Relaxed structures: TaNi3

Films of TaNi3 were cut with (001) or (100) faces. Each has the bulk's composition, and bare surfaces. The in-plane lattice was held at the bulk's, and all atoms relaxed.

The (001) surface of TaNi3 (Pmmn), 9.1 Å film, relaxed in PBE (VASP):
16
Lattice="4.2497 0 0 0 5.1146 0 0 0 20.7298" pbc="T T F"
Ni 2.125 0 6.723
Ta 2.125 2.557 6.702
Ni 0 1.241 7.327
Ni 0 3.874 7.327
Ni 2.125 1.273 8.85
Ni 2.125 3.841 8.85
Ni 0 2.557 9.509
Ta 0 0 9.676
Ta 2.125 2.557 11.054
Ni 2.125 0 11.221
Ni 0 1.284 11.88
Ni 0 3.831 11.88
Ni 2.125 1.317 13.403
Ni 2.125 3.798 13.403
Ta 0 0 14.028
Ni 0 2.557 14.007

The (100) surface of TaNi3 (Pmmn), 10.6 Å film, relaxed in PBE (VASP):
20
Lattice="5.1146 0 0 0 4.5526 0 0 0 21.4994" pbc="T T F"
Ni 1.229 0.756 6.533
Ni 3.886 0.756 6.533
Ni 0 3.035 6.494
Ta 2.557 2.975 6.619
Ni 2.557 1.471 8.625
Ta 0 1.59 8.602
Ni 1.278 3.815 8.631
Ni 3.837 3.815 8.631
Ni 1.28 0.718 10.75
Ni 3.835 0.718 10.75
Ta 2.557 2.975 10.75
Ni 0 3.089 10.75
Ni 2.557 1.471 12.874
Ta 0 1.59 12.898
Ni 1.278 3.815 12.869
Ni 3.837 3.815 12.869
Ta 2.557 2.975 14.881
Ni 1.229 0.756 14.966
Ni 3.886 0.756 14.966
Ni 0 3.035 15.005
